Computed properties of Ta3Ti2CN4 (P-6m2)

This crystal was modelled from Ta3V2CN4 (P-6m2; itself made from TaN by substitution) by replacing V by Ti.

How was it computed?
Our DFT code relaxed the cell in r2SCAN, with our DFT code's soft PAW datasets, plane waves to 500 eV, Gaussian smearing of 0.1 eV. That geometry also served for the hybrid HSE06 (our DFT code) and PBEsol+SOC (VASP). A copy was also relaxed with PBEsol (our DFT code).

Computing times, on virtual CPUs of a shared AMD EPYC server
Method | k-points | One run
r2SCAN (our DFT code) | 12×12×2 | 90 s on 1 CPU
PBEsol (our DFT code) | 12×12×2 | 70 s on 1 CPU
PBEsol+SOC (VASP) | 12×12×2 | not given
r2SCAN-L (VASP) | 12×12×2 | not given
SCAN (VASP) | 12×12×2 | not given
HSE06 (our DFT code) | 11×11×2 | 58 s on 6 CPUs
PBEsol+DMFT (w2dynamics) | 18×18×4 | not given
One run is the wall time to compute the 10-atom cell from scratch, at fixed geometry with those k-points, plus any analysis of its bands, orbitals and charges, which differs between methods. DMFT's k-points and times are for primitive cells, which can have fewer atoms, and one run covers its bands and all the iterations of its loop.

r2SCAN tends to overstate a metal's moments. The formation energy's elemental references include diamond-cubic C. HSE06 tends to make a metal's bands too wide and its moments too large, so a GGA is often nearer to measurement. The density of states is a broadened average over interpolated bands, and can be 20% or more from the value at the Fermi level itself. The spins were started parallel, and another order may lie lower.

Where are the atoms?
The crystal is hexagonal (P-6m2). Its primitive cell in fractional coordinates:
a, b, c = 2.946, 2.946, 14.071 Å; α, β, γ = 90°, 90°, 120°
C 0.6667 0.3333 0
N 0.6667 0.3333 0.8017
N 0.6667 0.3333 0.1983
N 0.6667 0.3333 0.3983
N 0.6667 0.3333 0.6017
Ti 0 0 0.9053
Ti 0 0 0.0947
Ta 0 0 0.2949
Ta 0 0 0.5
Ta 0 0 0.7051

What does the calculation predict?
Method | Formation energy (eV/atom) | Spin moment per atom (μB) | Volume per atom (Å³) | Density of states at E_F (states/eV per atom)
r2SCAN | −1.194 | 0.13 | 10.58 | 0.32
HSE06 | n/a | 0.13 | n/a | 0.21
PBEsol | −1.168 | 0.04 | 10.40 | 0.55
PBEsol+SOC | n/a | 0.06 | n/a | 0.54

It has no band gap in r2SCAN, and the states at the Fermi level are mainly Ti d and Ta d. It has none in HSE06 either. Dynamical mean-field theory (PBEsol+DMFT in w2dynamics; U = 4.6 eV and J = 0.57 eV on Ti d; a static U of 6 eV on N p) describes the paramagnet at 600 K. Such results depend on U and J, and some true Mott insulators stay metals. The paramagnet is a Fermi liquid. It has a mass enhancement of 1.2 and no large unscreened d moment.

What is known of its stability?
At 0 K, the machine-learned potential PET-OMat-S finds no imaginary vibration in a supercell of 40 atoms.